Monoclinic BaMgAu2Cd from first principles

This crystal was derived from BaMgAu2Zn (I-4m2) by rearranging the Mg and Zn atoms into a pattern of space group C2, then replacing Zn by Cd.

Method
The geometry is from r2SCAN (VASP, 520 eV cutoff) under symmetry constraints. Values from PBEsol (GPAW) and the machine-learned potential SevenNet-l3i5 follow a separate relaxation.

Computing times, on virtual CPUs of a shared Intel Xeon server
Method | k-points | One run
r2SCAN (VASP) | 6×5×6 | not given
PBEsol (GPAW) | 6×5×6 | 7.2 min on 8 CPUs
SevenNet-l3i5 | n/a | under 1 s on 1 CPU
One run is the wall time to compute the 15-atom cell from scratch, at fixed geometry with those k-points, plus any analysis of its bands, orbitals and charges, which differs between methods.

The density of states is a broadened average over interpolated bands, and can be 20% or more from the value at the Fermi level itself.

Structure
The crystal is monoclinic (C2). Its primitive cell in fractional coordinates:
a, b, c = 6.354, 7.078, 10.033 Å; α, β, γ = 81.8°, 108.46°, 116.79°
Mg 0.5821 0.5 0.1642
Mg 0.9167 0.5 0.8335
Mg 0.0846 0.5 0.1691
Cd 0.2502 0.5 0.5005
Cd 0.4173 0.5 0.8346
Cd 0.7491 0.5 0.4981
Ba 0.9993 0 0.9986
Ba 0.3326 0 0.6653
Ba 0.668 0 0.3359
Au 0.0449 0.7696 0.3218
Au 0.3762 0.7656 0.006
Au 0.7331 0.7738 0.6723
Au 0.6297 0.2344 0.006
Au 0.9392 0.2262 0.6723
Au 0.2769 0.2304 0.3218

Properties
Property | Method and value
Formation energy (eV/atom) | r2SCAN gives −0.622, PBEsol gives −0.556, SevenNet-l3i5 gives −0.599
Volume per atom (Å³) | r2SCAN gives 25.47, PBEsol gives 24.74, SevenNet-l3i5 gives 26.52
Bulk modulus (GPa) | SevenNet-l3i5 gives 44
Density of states within 0.4 eV of E_F (states/eV per atom) | r2SCAN gives 0.46, PBEsol gives 0.48

It has no band gap in r2SCAN.

Stability
At 0 K, SevenNet-l3i5 finds no imaginary vibration in a supercell of 60 atoms.